MnIr6Ni5 (P4/mmm)

MnIr6Ni5 was modelled from MnPt6Ni5 (P4/mmm; itself made from NiPt by substitution) by replacing Pt by Ir.

We optimised the atoms and lattice with plane-wave PBE in VASP, keeping the symmetry. For comparison we relaxed it with the machine-learned potential PET-OMat-S.

Computing times, on virtual CPUs of a shared server
Method | k-points | One run
PBE (VASP) | 12×12×2 | 4.4 min on 16 CPUs
PET-OMat-S | n/a | under 1 s on 1 CPU
One run is the wall time to compute the 12-atom cell from scratch, at fixed geometry with those k-points, plus any analysis of its bands, orbitals and charges, which differs between methods.

The density of states is a broadened average over interpolated bands, and can be 20% or more from the value at the Fermi level itself. The formation energy's elemental references include antiferromagnetic fcc Mn. The spins were started parallel, and another order may lie lower. The k-mesh alone can make changes of about 3% in the density of states, so its trend here is hardly resolved.

Property | PBE | PET-OMat-S
Formation energy (eV/atom) | −0.002 | −0.002
Spin moment per atom (μB) | 0.09 | n/a
Volume per atom (Å³) | 12.78 | 12.74
Bulk modulus (GPa) | n/a | 251
Density of states within 0.4 eV of E_F (states/eV per atom) | 1.39 | n/a

It has no band gap in PBE, and the states at the Fermi level are mainly Ir d and Ni d.

At 0 K, PET-OMat-S finds no imaginary vibration at the zone centre.

The crystal is tetragonal (P4/mmm). Its primitive cell in extended XYZ format, in Å:
12
Lattice="-2.6655 0 0 0 -2.6655 0 0 0 21.5917" pbc="T T T"
Mn -1.333 -1.333 0
Ni -1.333 -1.333 17.968
Ni -1.333 -1.333 3.624
Ni -1.333 -1.333 7.205
Ni -1.333 -1.333 10.796
Ni -1.333 -1.333 14.387
Ir 0 0 16.182
Ir 0 0 19.819
Ir 0 0 1.773
Ir 0 0 5.41
Ir 0 0 8.999
Ir 0 0 12.593